Zr2Zn3Ga (Pmm2)

The starting structure is a calculated one from the Alexandria database (agm003412956).

Method
The DFT code relaxed the cell in r2SCAN, with the DFT code's soft PAW datasets, plane waves to 500 eV, Gaussian smearing of 0.1 eV. A copy was also relaxed with PBEsol.

Computing times, on virtual CPUs of a shared Intel Xeon server
Method | k-points | One run
r2SCAN | 11×8×5 | 2.4 min on 1 CPU
PBEsol | 11×8×5 | 1.9 min on 1 CPU
r2SCAN+SOC | 11×8×5 | 5.2 min on 1 CPU
HSE06 | 9×7×4 | 2.1 min on 4 CPUs
One run is the wall time to compute the 6-atom cell from scratch, at fixed geometry with those k-points, plus any analysis of its bands, orbitals and charges, which differs between methods.

The plasma energy is the unscreened one, from the bands' slopes on the Fermi surface, which was sampled on a fine grid of its own, and not on the k-mesh. It is not the plasmon's energy, which is shifted by transitions between bands. Among metals that have been measured, Drude fits to optical data mostly come within 10% of such values for simple and noble metals. They are up to about 40% lower for transition metals and their compounds, and lower still for strongly correlated ones. The mean over directions is a root mean square. The product ρλ of resistivity and mean free path follows from the Fermi surface alone, which was sampled on a fine grid of its own, and not on the k-mesh. It assumes one mean free path λ for all electrons, and gives neither ρ nor λ by itself. The smaller it is, the less resistivity a thin film's or wire's surfaces add. As a guide to real films it is rough: among metals that have been measured, fits to resistivity against thickness match it for some, and are larger for most, at times tenfold. The mean over directions is a harmonic one.

Structure
The crystal is orthorhombic (Pmm2). Its primitive cell in extended XYZ format, in Å:
6
Lattice="3.242 0 0 0 4.2717 0 0 0 7.3805" pbc="T T T"
Zn 1.621 0 2.475
Zn 1.621 0 4.923
Zn 1.621 2.136 6.113
Ga 1.621 2.136 1.209
Zr 0 0 7.374
Zr 0 2.136 3.675

Properties
Property | r2SCAN | PBEsol
Formation energy (eV/atom) | −0.463 | −0.434
Volume per atom (Å³) | 17.04 | 16.65
Drude plasma energy (mean over directions), in eV | 3.59 | 3.44
Resistivity times mean free path, ρλ (mean over directions), in 10⁻¹⁶ Ω m² | 17.0 | 16.7

It has no band gap in r2SCAN, and the states at the Fermi level are mainly Zr d. It has none in HSE06 either.

Stability
At 0 K, PBEsol finds an imaginary vibration in a supercell of 144 atoms, which may only come from too few k-points.